Relaxed structures: Ba2YHfO6

In Ba2YHfO6, one Hf atom in 4 was replaced by V or Mo. All runs used one cell of 40 atoms, in which the atoms and the lattice relaxed.

Ba2YHfO6 (Fm-3m), relaxed in HSE06:
{"group": "Fm-3m", "cell": {"a": 8.592}, "sites": [["Ba", "8c", 0.25, 0.25, 0.25], ["Hf", "4b", 0, 0, 0.5], ["O", "24e", 0, 0, 0.2587], ["Y", "4a", 0, 0, 0]]}

Ba2YHfO6 (Fm-3m), relaxed in HSE12:
{"group": "Fm-3m", "cell": {"a": 8.578}, "sites": [["Ba", "8c", 0.25, 0.25, 0.25], ["Hf", "4b", 0, 0, 0.5], ["O", "24e", 0, 0, 0.2587], ["Y", "4a", 0, 0, 0]]}

V substituting for Hf in Ba2YHfO6 (Fm-3m), 1 in 4, spin-polarized, relaxed in r2SCAN:
{"group": "Pm-3m", "cell": {"a": 8.519}, "sites": [["Ba", "8g", 0.2513, 0.2513, 0.2513], ["Hf", "3d", 0, 0, 0.5], ["O", "6e", 0, 0, 0.2588], ["O", "6f", 0.2762, 0.5, 0.5], ["O", "12h", 0, 0.243, 0.5], ["V", "1b", 0.5, 0.5, 0.5], ["Y", "1a", 0, 0, 0], ["Y", "3c", 0, 0.5, 0.5]]}

V substituting for Hf in Ba2YHfO6 (Fm-3m), 1 in 4, spin-polarized, relaxed in PBEsol:
{"group": "Pm-3m", "cell": {"a": 8.463}, "sites": [["Ba", "8g", 0.2516, 0.2516, 0.2516], ["Hf", "3d", 0, 0, 0.5], ["O", "6e", 0, 0, 0.2583], ["O", "6f", 0.2751, 0.5, 0.5], ["O", "12h", 0, 0.2434, 0.5], ["V", "1b", 0.5, 0.5, 0.5], ["Y", "1a", 0, 0, 0], ["Y", "3c", 0, 0.5, 0.5]]}

V substituting for Hf in Ba2YHfO6 (Fm-3m), 1 in 4, spin-polarized, relaxed in r2SCAN+rVV10:
{"group": "Pm-3m", "cell": {"a": 8.49}, "sites": [["Ba", "8g", 0.2514, 0.2514, 0.2514], ["Hf", "3d", 0, 0, 0.5], ["O", "6e", 0, 0, 0.2587], ["O", "6f", 0.2758, 0.5, 0.5], ["O", "12h", 0, 0.2431, 0.5], ["V", "1b", 0.5, 0.5, 0.5], ["Y", "1a", 0, 0, 0], ["Y", "3c", 0, 0.5, 0.5]]}

V substituting for Hf in Ba2YHfO6 (Fm-3m), 1 in 4, spin-polarized, relaxed in HSE12:
{"group": "Pm-3m", "cell": {"a": 8.499}, "sites": [["Ba", "8g", 0.2573, 0.2573, 0.2573], ["Hf", "3d", 0, 0, 0.5], ["O", "6e", 0, 0, 0.2596], ["O", "6f", 0.2764, 0.5, 0.5], ["O", "12h", 0, 0.2434, 0.5], ["V", "1b", 0.5, 0.5, 0.5], ["Y", "1a", 0, 0, 0], ["Y", "3c", 0, 0.5, 0.5]]}

Mo substituting for Hf in Ba2YHfO6 (Fm-3m), 1 in 4, spin-polarized, relaxed in r2SCAN:
{"group": "Pm-3m", "cell": {"a": 8.538}, "sites": [["Ba", "8g", 0.2488, 0.2488, 0.2488], ["Hf", "3d", 0, 0, 0.5], ["Mo", "1b", 0.5, 0.5, 0.5], ["O", "6e", 0, 0, 0.2587], ["O", "6f", 0.2735, 0.5, 0.5], ["O", "12h", 0, 0.243, 0.5], ["Y", "1a", 0, 0, 0], ["Y", "3c", 0, 0.5, 0.5]]}

Mo substituting for Hf in Ba2YHfO6 (Fm-3m), 1 in 4, spin-polarized, relaxed in PBEsol (doubtful):
{"group": "Pm-3m", "cell": {"a": 8.482}, "sites": [["Ba", "8g", 0.2482, 0.2482, 0.2482], ["Hf", "3d", 0, 0, 0.5], ["Mo", "1b", 0.5, 0.5, 0.5], ["O", "6e", 0, 0, 0.2581], ["O", "6f", 0.2724, 0.5, 0.5], ["O", "12h", 0, 0.2433, 0.5], ["Y", "1a", 0, 0, 0], ["Y", "3c", 0, 0.5, 0.5]]}

Mo substituting for Hf in Ba2YHfO6 (Fm-3m), 1 in 4, spin-polarized, relaxed in r2SCAN+rVV10:
{"group": "Pm-3m", "cell": {"a": 8.509}, "sites": [["Ba", "8g", 0.2487, 0.2487, 0.2487], ["Hf", "3d", 0, 0, 0.5], ["Mo", "1b", 0.5, 0.5, 0.5], ["O", "6e", 0, 0, 0.2585], ["O", "6f", 0.273, 0.5, 0.5], ["O", "12h", 0, 0.243, 0.5], ["Y", "1a", 0, 0, 0], ["Y", "3c", 0, 0.5, 0.5]]}

Mo substituting for Hf in Ba2YHfO6 (Fm-3m), 1 in 4, spin-polarized, relaxed in HSE06:
{"group": "Pm-3m", "cell": {"a": 8.53}, "sites": [["Ba", "8g", 0.2492, 0.2492, 0.2492], ["Hf", "3d", 0, 0, 0.5], ["Mo", "1b", 0.5, 0.5, 0.5], ["O", "6e", 0, 0, 0.2588], ["O", "6f", 0.2748, 0.5, 0.5], ["O", "12h", 0, 0.2435, 0.5], ["Y", "1a", 0, 0, 0], ["Y", "3c", 0, 0.5, 0.5]]}

Mo substituting for Hf in Ba2YHfO6 (Fm-3m), 1 in 4, spin-polarized, relaxed in HSE12:
{"group": "Pm-3m", "cell": {"a": 8.516}, "sites": [["Ba", "8g", 0.2491, 0.2491, 0.2491], ["Hf", "3d", 0, 0, 0.5], ["Mo", "1b", 0.5, 0.5, 0.5], ["O", "6e", 0, 0, 0.2589], ["O", "6f", 0.275, 0.5, 0.5], ["O", "12h", 0, 0.2435, 0.5], ["Y", "1a", 0, 0, 0], ["Y", "3c", 0, 0.5, 0.5]]}
